Crystal record: Hf4Ru (I4/m)

This crystal was modelled from Zr4Ru (I4/m) by replacing Zr by Hf.

The DFT code relaxed the cell in r2SCAN, with the DFT code's soft PAW datasets, plane waves to 500 eV, Gaussian smearing of 0.1 eV. A copy was also relaxed with the hybrid HSE06, PBEsol and the machine-learned potential PET-MAD-S 1.6.

Computing times, on virtual CPUs of a shared Intel Xeon server
Method | k-points | One run
r2SCAN | 12×12×12 | 2 min on 2 CPUs
PBEsol | 12×12×12 | 2.6 min on 1 CPU
r2SCAN+SOC | 12×12×12 | 1.9 min on 6 CPUs
HSE06 | 10×10×10 | 50 s on 16 CPUs
PET-MAD-S 1.6 | n/a | under 1 s on 1 CPU
PBEsol+DMFT (w2dynamics) | 12×12×12 | not given
One run is the wall time to compute the 5-atom cell from scratch, at fixed geometry with those k-points, plus any analysis of its bands, orbitals and charges, which differs between methods. DMFT's k-points and times are for primitive cells, which can have fewer atoms, and one run covers its bands and all the iterations of its loop.

HSE06 tends to make a metal's bands too wide and its moments too large, so a GGA is often nearer to measurement. The density of states is a broadened average over interpolated bands, and can be 20% or more from the value at the Fermi level itself.

data_Hf4Ru
_symmetry_space_group_name_H-M 'I4/m'
_symmetry_Int_Tables_number 87
_cell_length_a 7.813
_cell_length_b 7.813
_cell_length_c 3.275
_cell_angle_alpha 90
_cell_angle_beta 90
_cell_angle_gamma 90
loop_
_atom_site_label
_atom_site_fract_x
_atom_site_fract_y
_atom_site_fract_z
Hf1 0.2238 0.4146 0
Ru1 0 0 0

Property | Method and value
Formation energy (eV/atom) | r2SCAN gives −0.294, HSE06 gives −0.320, PBEsol gives −0.269, PET-MAD-S 1.6 gives −0.305
Volume per atom (Å³) | r2SCAN gives 19.99, HSE06 gives 20.27, PBEsol gives 19.37, PET-MAD-S 1.6 gives 20.07
Bulk modulus (GPa) | PBEsol gives 133, PET-MAD-S 1.6 gives 109
Density of states at E_F (states/eV per atom) | r2SCAN gives 1.04, HSE06 gives 0.87, PBEsol gives 1.07
Shear modulus (GPa) | PBEsol gives 61, PET-MAD-S 1.6 gives 44
Debye temperature from elasticity (K) | PBEsol gives 258, PET-MAD-S 1.6 gives 222
Highest phonon at Γ (cm⁻¹) | r2SCAN gives 165, PBEsol gives 165, PET-MAD-S 1.6 gives 152

It has no band gap in r2SCAN, and the states at the Fermi level are mainly Hf d. It has none in HSE06 either. Dynamical mean-field theory (PBEsol+DMFT in w2dynamics; U = 4.7 eV and J = 0.62 eV on Ru d) describes the paramagnet at 600 K. Such results depend on U and J. The paramagnet is a Fermi liquid. It has a mass enhancement of 1.0 and no large unscreened d moment.

At 0 K, r2SCAN finds no imaginary vibration at the zone centre.